Relaxed structures: Ag2Sn

The outermost plane of Sn on both faces of a (100) film of Ag2Sn was replaced by Zr, In or Bi. The film has 12 atoms in its cell. They relaxed, at the in-plane lattice that an earlier step gave it.

A (100) film of Ag2Sn, about 7 Å thick, relaxed in PBEsol:
12
Lattice="8.6877 0 0 0 3.6403 0 0 0 18.4527" pbc="T T F"
Sn 4.344 1.82 6.531
Ag 1.516 1.82 6.682
Ag 7.172 1.82 6.682
Sn 0 0 8.193
Ag 2.929 0 8.369
Ag 5.759 0 8.369
Ag 1.415 1.82 10.083
Ag 7.272 1.82 10.083
Sn 4.344 1.82 10.26
Ag 2.828 0 11.771
Ag 5.86 0 11.771
Sn 0 0 11.921

A (100) film of Ag2Sn, about 7 Å thick, with Zr for the outermost Sn, relaxed in PBEsol:
12
Lattice="8.6877 0 0 0 3.6403 0 0 0 18.3904" pbc="T T F"
Ag 1.457 1.82 6.675
Zr 4.344 1.82 6.701
Ag 7.231 1.82 6.675
Sn 0 0 8.299
Ag 2.872 0 8.292
Ag 5.816 0 8.292
Ag 1.472 1.82 10.099
Sn 4.344 1.82 10.091
Ag 7.216 1.82 10.099
Zr 0 0 11.69
Ag 2.887 0 11.715
Ag 5.801 0 11.715

A (100) film of Ag2Sn, about 7 Å thick, with In for the outermost Sn, relaxed in PBEsol:
12
Lattice="8.6877 0 0 0 3.6403 0 0 0 18.3904" pbc="T T F"
In 4.344 1.82 6.567
Ag 1.536 1.82 6.689
Ag 7.151 1.82 6.689
Sn 0 0 8.204
Ag 2.914 0 8.362
Ag 5.774 0 8.362
Ag 1.43 1.82 10.029
Ag 7.258 1.82 10.029
Sn 4.344 1.82 10.186
Ag 2.807 0 11.702
Ag 5.88 0 11.702
In 0 0 11.824

A (100) film of Ag2Sn, about 7 Å thick, with Bi for the outermost Sn, relaxed in PBEsol:
12
Lattice="8.6877 0 0 0 3.6403 0 0 0 18.3904" pbc="T T F"
Bi 4.344 1.82 6.228
Ag 1.474 1.82 6.678
Ag 7.214 1.82 6.678
Sn 0 0 8.224
Ag 2.94 0 8.307
Ag 5.748 0 8.307
Ag 1.404 1.82 10.083
Ag 7.284 1.82 10.083
Sn 4.344 1.82 10.166
Ag 2.87 0 11.712
Ag 5.818 0 11.712
Bi 0 0 12.162
